Relaxed structures: Sb4Te3

In Sb4Te3, one Te atom in 18 (site 2 of 3) was replaced by P or I. All runs used one cell of 42 atoms, in which the atoms and the lattice relaxed.

Sb4Te3 (C2/m), relaxed in r2SCAN+D3(BJ):
{"group": "C2/m", "cell": {"a": 7.447, "b": 4.302, "c": 28.14, "beta": 94.76}, "sites": [["Sb", "4i", 0.0312, 0, 0.0961], ["Sb", "4i", 0.038, 0.5, 0.6123], ["Sb", "4i", 0.1814, 0.5, 0.042], ["Sb", "4i", 0.2496, 0, 0.7521], ["Te", "4i", 0.102, 0.5, 0.8124], ["Te", "4i", 0.1058, 0, 0.3177], ["Te", "4i", 0.1863, 0, 0.5524]]}

P substituting for Te (site 2 of 3) in Sb4Te3 (C2/m), 1 in 18, relaxed in r2SCAN+D3(BJ):
42
Lattice="-6.3974 -3.6936 0.0298 6.3907 -3.6818 -0.0149 2.0417 1.1788 28.1579" pbc="T T T"
Sb -4.312 -2.49 1.197
Sb -0.052 -2.485 1.183
Sb 4.212 -2.484 1.168
Sb -2.161 -3.703 2.732
Sb 2.103 -3.702 2.717
Sb -0.027 -0.015 2.719
Te -0.061 -4.948 5.373
Te -2.19 -1.265 5.373
Te 2.074 -1.261 5.358
Sb -4.306 -2.486 7.108
Sb -0.048 -2.49 7.093
Sb 4.211 -2.478 7.078
Te 2.088 -3.709 9.039
Te -2.175 -3.712 9.054
Te -0.04 -0.023 9.064
Sb -0.041 -4.936 11.074
Sb -2.168 -1.252 11.074
Sb 2.096 -1.249 11.059
Te 4.257 -2.481 12.75
Te -4.309 -2.488 12.778
Te -0.027 -2.448 12.765
Te -2.194 -3.723 15.466
Te 2.069 -3.72 15.451
P -0.058 -0.034 15.694
Sb -0.059 -5.156 17.067
Sb -2 -1.155 17.069
Sb 1.896 -1.155 17.052
Te 4.201 -2.475 19.149
Te -4.302 -2.484 19.182
Te -0.05 -2.499 19.164
Sb -0.046 -0.026 20.964
Sb -2.185 -3.716 21.149
Sb 2.08 -3.716 21.134
Te -0.039 -4.943 22.844
Te -2.159 -1.247 22.846
Te 2.09 -1.244 22.83
Sb -4.336 -2.503 25.398
Sb -0.074 -2.499 25.381
Sb 4.19 -2.496 25.366
Sb -2.182 -3.718 26.931
Sb 2.079 -3.713 26.916
Sb -0.048 -0.028 26.924

P substituting for Te (site 2 of 3) in Sb4Te3 (C2/m), 1 in 18, relaxed in rVV10:
42
Lattice="-6.5635 -3.7894 0.0322 6.5515 -3.7687 -0.0161 2.0873 1.2051 28.3579" pbc="T T T"
Sb 4.305 -2.552 1.234
Sb -4.439 -2.563 1.266
Sb -0.069 -2.554 1.25
Sb -2.229 -3.802 2.822
Sb 2.145 -3.798 2.806
Sb -0.038 -0.022 2.808
Te -0.074 -5.074 5.405
Te -2.255 -1.302 5.404
Te 2.121 -1.296 5.389
Sb -0.051 -2.552 7.145
Sb 4.316 -2.537 7.129
Sb -4.419 -2.552 7.162
Te -2.239 -3.809 9.14
Te 2.134 -3.803 9.123
Te -0.047 -0.027 9.15
Sb -0.049 -5.057 11.202
Sb -2.23 -1.288 11.2
Sb 2.148 -1.283 11.186
Te -4.431 -2.558 12.93
Te -0.033 -2.505 12.917
Te 4.365 -2.545 12.9
Te -2.255 -3.819 15.505
Te 2.117 -3.812 15.489
P -0.064 -0.037 15.705
Sb -0.067 -5.295 17.114
Sb -2.046 -1.181 17.115
Sb 1.932 -1.179 17.098
Te -0.054 -2.56 19.27
Te -4.416 -2.55 19.291
Te 4.307 -2.535 19.254
Sb -0.052 -0.03 21.094
Sb -2.25 -3.814 21.285
Sb 2.124 -3.81 21.269
Te -0.044 -5.062 23.007
Te -2.216 -1.28 23.007
Te 2.146 -1.275 22.991
Sb -0.076 -2.562 25.535
Sb 4.295 -2.554 25.519
Sb -4.446 -2.567 25.551
Sb -2.236 -3.808 27.109
Sb 2.136 -3.802 27.092
Sb -0.042 -0.024 27.098

I substituting for Te (site 2 of 3) in Sb4Te3 (C2/m), 1 in 18, relaxed in r2SCAN+D3(BJ):
42
Lattice="-6.4879 -3.7458 0.0249 6.5035 -3.7728 -0.0125 2.0859 1.2043 27.746" pbc="T T T"
Sb -0.003 -2.508 1.138
Sb 4.33 -2.522 1.125
Sb -4.33 -2.5 1.15
Sb 2.174 -3.762 2.64
Sb 0.003 0.002 2.641
Sb -2.155 -3.755 2.653
Te -0.019 -5.029 5.144
Te -2.192 -1.266 5.138
Te 2.138 -1.274 5.132
Sb -4.358 -2.516 6.835
Sb -0.021 -2.515 6.822
Sb 4.315 -2.534 6.809
Te 2.149 -3.777 8.75
Te -0.023 -0.013 8.729
Te -2.181 -3.769 8.762
Sb -0.023 -5.025 10.708
Sb -2.202 -1.272 10.703
Sb 2.14 -1.28 10.695
Te 4.297 -2.518 12.339
Te -4.33 -2.5 12.368
Te -0.016 -2.538 12.351
I -0.068 -0.039 15.313
Te -2.219 -3.791 15.439
Te 2.111 -3.799 15.427
Sb -0.039 -4.87 17.147
Sb 2.267 -1.372 17.134
Sb -2.365 -1.366 17.161
Te 4.292 -2.555 18.981
Te -4.391 -2.535 18.999
Te -0.051 -2.524 18.994
Sb -2.215 -3.792 20.942
Sb 2.112 -3.795 20.929
Sb -0.067 -0.039 21.05
Te -0.039 -5.019 22.629
Te -2.222 -1.283 22.628
Te 2.138 -1.297 22.617
Sb 4.269 -2.551 25.068
Sb -4.387 -2.533 25.094
Sb -0.059 -2.546 25.08
Sb -2.214 -3.787 26.593
Sb 2.117 -3.796 26.58
Sb -0.055 -0.032 26.577

I substituting for Te (site 2 of 3) in Sb4Te3 (C2/m), 1 in 18, relaxed in rVV10:
42
Lattice="-6.6043 -3.813 0.0405 6.6403 -3.8754 -0.0203 2.0745 1.1977 28.1324" pbc="T T T"
Sb 0.001 -2.565 1.215
Sb 4.419 -2.592 1.194
Sb -4.412 -2.547 1.235
Sb 2.225 -3.861 2.741
Sb -0.009 -0.005 2.747
Sb -2.195 -3.831 2.761
Te 2.177 -1.313 5.242
Te -0.012 -5.146 5.262
Te -2.239 -1.293 5.254
Sb 4.402 -2.608 6.941
Sb -4.449 -2.569 6.989
Sb -0.022 -2.572 6.961
Te 2.19 -3.878 8.945
Te -0.039 -0.023 8.912
Te -2.227 -3.853 8.965
Sb 2.176 -1.323 10.932
Sb -0.022 -5.143 10.952
Sb -2.257 -1.303 10.954
Te -4.423 -2.553 12.646
Te -0.025 -2.617 12.627
Te 4.362 -2.588 12.607
I -0.099 -0.057 15.424
Te -2.283 -3.886 15.525
Te 2.133 -3.909 15.505
Sb 2.287 -1.432 17.242
Sb -0.061 -4.992 17.262
Sb -2.449 -1.414 17.299
Te -4.495 -2.595 19.18
Te -0.08 -2.612 19.176
Te 4.338 -2.638 19.155
Sb -2.283 -3.896 21.187
Sb 2.125 -3.905 21.167
Sb -0.117 -0.067 21.349
Te -0.066 -5.151 22.92
Te 2.146 -1.357 22.9
Te -2.306 -1.332 22.923
Sb -4.509 -2.603 25.43
Sb -0.097 -2.635 25.409
Sb 4.31 -2.642 25.389
Sb 2.12 -3.916 26.938
Sb -0.104 -0.06 26.926
Sb -2.295 -3.894 26.958
